Ca4BiTe2Br (Cmme)

This crystal was modelled from Ca4BiTe2Br (I4/mmm) by rearranging the Te and Bi atoms into a pattern of space group Cmme.

HSE06: hybrid DFT (VASP), gave the structure
r2SCAN: meta-GGA DFT (VASP), relaxed for itself
PET-OMat-S+D3(BJ): machine-learned potential, relaxed for itself
MS2: meta-GGA DFT (VASP), at the HSE06 geometry

Computing times, on virtual CPUs of a shared Intel Xeon server
Method | k-points | One run
HSE06 (VASP) | 2×2×2 | not given
r2SCAN (VASP) | 4×4×3 | not given
MS2 (VASP) | 4×4×3 | not given
TASK (GPAW) | 4×4×3 | 13 min on 8 CPUs
r2SCANh (VASP) | 2×2×2 | not given
PET-OMat-S+D3(BJ) | n/a | under 1 s on 1 CPU
One run is the wall time to compute the 16-atom cell from scratch, at fixed geometry with those k-points, plus any analysis of its bands, orbitals and charges, which differs between methods. Semilocal runs correct the energies, forces and stresses of HSE06 (VASP) for a coarse k-mesh, and a single run's time leaves them out.

Spin-orbit coupling is left out of the properties listed below, though the crystal holds Bi and Te. The formation energy's elemental references include the Br2 molecule. The HSE06 k-mesh is coarse, which can put its gap about 0.05 eV off.

Band gap (eV): HSE06 gives 1.03, r2SCAN gives 0.67, MS2 gives 0.56
Formation energy (eV/atom): HSE06 gives −1.626, r2SCAN gives −1.727, PET-OMat-S+D3(BJ) gives −1.537
Volume per atom (Å³): HSE06 gives 32.46, r2SCAN gives 32.38, PET-OMat-S+D3(BJ) gives 31.06
Bulk modulus (GPa): PET-OMat-S+D3(BJ) gives 38
Harmonic-mean hole mass (m_e): r2SCAN gives 0.32

In HSE06 the gap is direct in this ordered cell; the valence edge is mainly Bi p; the conduction edge is mainly Ca d. PBEsol in the program VASP disagrees on the band gap, giving 0.21 eV. TASK in the program GPAW disagrees on the band gap, giving 1.37 eV.

At 0 K, PET-OMat-S+D3(BJ) finds no imaginary vibration at the zone centre. In HSE06 another ordering, of space group I4/mmm, lies 17 meV/atom lower.

Orthorhombic, Cmme (No. 67), with a = 9.058 Å, b = 12.656 Å, c = 9.061 Å
Ca 4f (1/4, 1/4, 1/2), 4e (1/4, 1/4, 0), 8m (0, 0.5032, 0.242)
Br 4g (0, 1/4, 0.265)
Te 4b (1/4, 0, 1/2), 4g (0, 1/4, 0.742)
Bi 4a (1/4, 0, 0)